Relaxed structures: CuGaO2

In CuGaO2, every Cu atom was replaced by Ag, In or Au. Each began in the structure of CuGaO2, and the atoms and the lattice relaxed within its symmetry.

CuGaO2 (R-3m), relaxed in LDA (CP2K):
{"group": "R-3m", "cell": {"a": 2.951, "c": 17.068}, "sites": [["Cu", "3a", 0, 0, 0], ["Ga", "3b", 0, 0, 0.5], ["O", "6c", 0, 0, 0.1076]]}

InGaO2 (R-3m), relaxed in PBEsol (VASP):
{"group": "R-3m", "cell": {"a": 2.995, "c": 19.612}, "sites": [["Ga", "3b", 0, 0, 0.5], ["In", "3a", 0, 0, 0], ["O", "6c", 0, 0, 0.115]]}
